Relaxed structures: TaWS2Se2

In TaWS2Se2, one Ta atom in 4 was replaced by Sc, Nb or Bi. All runs used one cell of 24 atoms, in which the atoms and the lattice relaxed.

Sc substituting for Ta in TaWS2Se2 (P-6m2), 1 in 4, relaxed in PBE+D3(BJ) (VASP):
{"group": "P-6m2", "cell": {"a": 6.606, "c": 12.45}, "sites": [["S", "2g", 0, 0, 0.3776], ["S", "6n", 0.0002, 0.5001, 0.3776], ["Sc", "1a", 0, 0, 0], ["Se", "2h", "1/3", "2/3", 0.1334], ["Se", "6n", 0.3373, 0.1686, 0.1416], ["Ta", "3j", 0.5068, 0.0137, 0], ["W", "1d", "1/3", "2/3", 0.5], ["W", "3k", 0.3334, 0.1667, 0.5]]}

Nb substituting for Ta in TaWS2Se2 (P-6m2), 1 in 4, relaxed in PBE+D3(BJ) (VASP):
{"group": "P-6m2", "cell": {"a": 6.562, "c": 12.41}, "sites": [["Nb", "1a", 0, 0, 0], ["S", "2g", 0, 0, 0.3766], ["S", "6n", 0.0001, 0.5, 0.3766], ["Se", "2h", "1/3", "2/3", 0.1388], ["Se", "6n", 0.3334, 0.1667, 0.1401], ["Ta", "3j", 0.5011, 0.0023, 0], ["W", "1d", "1/3", "2/3", 0.5], ["W", "3k", 0.3334, 0.1667, 0.5]]}

Bi substituting for Ta in TaWS2Se2 (P-6m2), 1 in 4, relaxed in PBE+D3(BJ) (VASP):
{"group": "P-6m2", "cell": {"a": 6.634, "c": 12.581}, "sites": [["Bi", "1a", 0, 0, 0], ["S", "2g", 0, 0, 0.379], ["S", "6n", 0.0004, 0.5002, 0.3792], ["Se", "2h", "1/3", "2/3", 0.1327], ["Se", "6n", 0.3617, 0.1808, 0.148], ["Ta", "3j", 0.5066, 0.0132, 0], ["W", "1d", "1/3", "2/3", 0.5], ["W", "3k", 0.3332, 0.1666, 0.5]]}
